Relaxed structures: K2TaNbO6

One point defect at a time was put into K2TaNbO6: O vacancy (site 3 of 5); O vacancy (site 4 of 5); O interstitial. The perfect cell has 30 atoms. Its lattice was held, and the atoms relaxed.

K2TaNbO6 (Amm2), relaxed in r2SCAN (VASP):
{"group": "Amm2", "cell": {"a": 3.986, "b": 7.974, "c": 8.088}, "sites": [["K", "4e", 0.5, 0.2492, 0.2523], ["Nb", "2a", 0, 0, 0.9955], ["O", "2a", 0, 0, 0.2625], ["O", "2a", 0, 0, 0.7623], ["O", "2b", 0.5, 0, 0.0103], ["O", "2b", 0.5, 0, 0.5117], ["O", "4d", 0, 0.2499, 0.0109], ["Ta", "2a", 0, 0, 0.4965]]}

A neutral O vacancy (site 3 of 5) in K2TaNbO6 (Amm2), 30-atom cell, spin-polarized, relaxed in r2SCAN (VASP):
29
Lattice="3.9865 -3.9871 -4.0441 -3.9865 3.9871 -4.0441 3.9865 7.9743 0" pbc="T T T"
O 1.993 3.987 -8.058
Nb 0 0 -7.969
O 0 0 -6.002
K -1.994 1.996 -6.018
K 2.018 2.021 -6.016
O 0.018 3.947 -6.021
O 3.968 4.027 -6.021
K 1.968 5.953 -6.016
K 5.98 5.979 -6.018
O 3.984 -2.019 -4.052
Ta 0 0 -4.081
O -2.025 3.984 -4.06
O 6.011 3.99 -4.06
O 0.002 9.993 -4.052
Ta 3.989 0.002 -3.996
O 3.986 1.992 -3.991
Nb 0.005 3.992 -3.993
O 1.993 3.987 -3.968
Nb 3.982 3.983 -3.993
O 0 5.982 -3.991
Ta -0.002 7.972 -3.996
O 1.965 -0.002 -3.924
O -0.002 1.961 -3.923
O 3.989 6.014 -3.923
O 2.021 7.976 -3.924
K 2.019 2.017 -1.972
O -0.052 3.996 -1.961
O 4.038 3.978 -1.961
K 1.968 5.957 -1.972

A neutral O vacancy (site 3 of 5) in K2TaNbO6 (Amm2), 30-atom cell, spin-polarized, relaxed in PBEsol (Quantum ESPRESSO) (doubtful):
29
Lattice="3.9803 -3.9807 -4.0101 -3.9803 3.9807 -4.0101 3.9803 7.9614 0" pbc="T T T"
O 1.99 3.981 -8.001
Nb 0 0 -7.895
O 0 0 -5.958
K -1.982 1.984 -5.967
K 2.022 2.026 -5.965
O 0.026 3.928 -5.969
O 3.955 4.033 -5.969
K 1.958 5.936 -5.965
K 5.962 5.977 -5.967
Ta 0 0 -4.051
O -2.029 3.977 -4.05
O 6.009 3.984 -4.05
O 3.977 -2.022 -4.039
Ta 3.983 0.002 -3.962
O 3.98 1.988 -3.958
Nb 0.005 3.987 -3.958
Nb 3.975 3.975 -3.958
O 0 5.974 -3.958
Ta -0.003 7.959 -3.962
O 0.003 9.983 -4.039
O 1.955 -0.003 -3.869
O -0.003 1.95 -3.868
O 1.99 3.981 -3.924
O 3.983 6.012 -3.868
O 2.025 7.965 -3.869
K 2.03 2.026 -1.955
K 1.951 5.935 -1.955
O -0.069 3.993 -1.947
O 4.049 3.969 -1.947

A neutral O vacancy (site 4 of 5) in K2TaNbO6 (Amm2), 30-atom cell, relaxed in r2SCAN (VASP):
29
Lattice="3.9865 -3.9871 -4.0441 -3.9865 3.9871 -4.0441 3.9865 7.9743 0" pbc="T T T"
O 1.986 4.06 -8.036
O 0.063 0.005 -6.04
K 1.999 2.028 -5.991
O -0.065 3.982 -5.988
O 3.986 3.987 -6.022
K 5.974 5.946 -5.991
K 1.993 5.981 -6.014
K 1.988 9.933 -6.039
O 4.094 -2.029 -3.992
O 1.993 0 -3.993
Ta 3.981 0.021 -3.993
O -0.107 2.029 -3.992
O 3.957 1.986 -3.992
Nb 0.166 3.983 -3.993
O 1.988 4.008 -3.992
Nb 3.986 3.987 -3.992
O 5.985 3.966 -3.992
Nb 7.807 3.991 -3.993
O -0.136 5.945 -3.992
O 4.016 5.989 -3.992
O 2.001 7.901 -3.992
Ta 0 7.974 -3.992
Ta 3.992 7.953 -3.993
O 0.136 10.004 -3.992
K 1.999 2.029 -1.994
O -0.063 3.982 -1.996
O 3.986 3.987 -1.962
K 1.993 5.981 -1.97
O 0.065 0.006 -1.944

A neutral O vacancy (site 4 of 5) in K2TaNbO6 (Amm2), 30-atom cell, relaxed in PBEsol (Quantum ESPRESSO):
29
Lattice="3.9803 -3.9807 -4.0101 -3.9803 3.9807 -4.0101 3.9803 7.9614 0" pbc="T T T"
O 1.982 4.053 -7.969
O 0.07 0.007 -5.99
O 3.98 3.981 -5.968
K 1.99 5.971 -5.964
K 1.984 9.917 -5.989
K 1.996 2.026 -5.938
O -0.07 3.974 -5.937
K 5.964 5.936 -5.938
O 4.086 -2.024 -3.959
O 1.99 0 -3.959
Ta 3.974 0.018 -3.958
O -0.105 2.024 -3.959
O 3.95 1.985 -3.959
Nb 0.162 3.977 -3.958
O 1.986 4.001 -3.959
Nb 3.98 3.981 -3.959
O 5.975 3.96 -3.959
Nb 7.799 3.984 -3.958
O -0.135 5.936 -3.959
O 4.01 5.976 -3.959
O 1.998 7.889 -3.959
Ta 3.987 7.943 -3.958
Ta 0 7.961 -3.959
O 0.135 9.987 -3.959
K 1.996 2.025 -1.979
O -0.07 3.974 -1.98
K 1.99 5.971 -1.954
O 0.07 0.007 -1.927
O 3.98 3.981 -1.949

A neutral O interstitial in K2TaNbO6 (Amm2), 30-atom cell, relaxed in r2SCAN (VASP):
31
Lattice="3.9865 -3.9871 -4.0441 -3.9865 3.9871 -4.0441 3.9865 7.9743 0" pbc="T T T"
O 2.012 4.129 -8.016
K 2.001 2.037 -6.057
O -0.044 0.058 -6.007
O 0.001 4.032 -5.974
O 4.014 4.013 -5.954
K -1.981 2.114 -5.945
K 1.983 5.951 -5.945
Ta 3.987 0.045 -4.087
Nb 0.001 4.032 -4.087
Nb 3.95 3.997 -4.08
Ta 3.974 7.977 -4.095
Ta 0.014 8.062 -4.094
O 4.149 -1.912 -3.966
O 1.976 -0.052 -3.971
O 0.011 2.048 -3.972
O 3.825 2.002 -3.965
O 6.013 3.31 -3.995
O -2.008 4.04 -3.985
O 2.009 4.024 -3.985
O 5.947 4.755 -3.996
O -0.01 6.016 -3.973
O 3.836 6.058 -3.976
O 1.994 8.019 -3.954
O 0.151 9.981 -3.975
K -1.976 2.097 -2.104
K 1.977 5.967 -2.104
K 1.987 2.04 -2.013
O 4.032 4.021 -1.963
O -0.027 0.063 -1.91
O 0 4.032 -1.946
Nb 0.038 0.08 -0.036

A neutral O interstitial in K2TaNbO6 (Amm2), 30-atom cell, relaxed in PBEsol (Quantum ESPRESSO):
31
Lattice="3.9803 -3.9807 -4.0101 -3.9803 3.9807 -4.0101 3.9803 7.9614 0" pbc="T T T"
O 2.009 4.128 -7.955
O -0.043 0.057 -5.974
K 1.996 2.035 -5.996
K -1.975 2.107 -5.883
O 0.001 4.026 -5.942
O 4.012 4.011 -5.925
K 1.976 5.944 -5.883
Ta 3.981 0.045 -4.025
O 5.992 3.307 -3.963
O -2.002 4.036 -3.957
Nb 0.001 4.026 -4.024
O 2.003 4.015 -3.957
Nb 3.945 3.995 -4.021
O 5.95 4.745 -3.962
O 3.829 6.042 -3.95
Ta 0.013 8.048 -4.03
Ta 3.969 7.965 -4.03
O 4.147 -1.909 -3.944
O 1.972 -0.058 -3.945
O 0.01 2.041 -3.948
O 3.814 1.999 -3.944
O -0.009 6.01 -3.948
O 1.991 8.006 -3.934
O 0.153 9.971 -3.95
K -1.971 2.096 -2.082
K 1.972 5.955 -2.082
K 1.986 2.036 -1.986
O 4.024 4.014 -1.964
O -0.031 0.06 -1.915
O 0 4.026 -1.95
Nb 0.037 0.076 -0.011
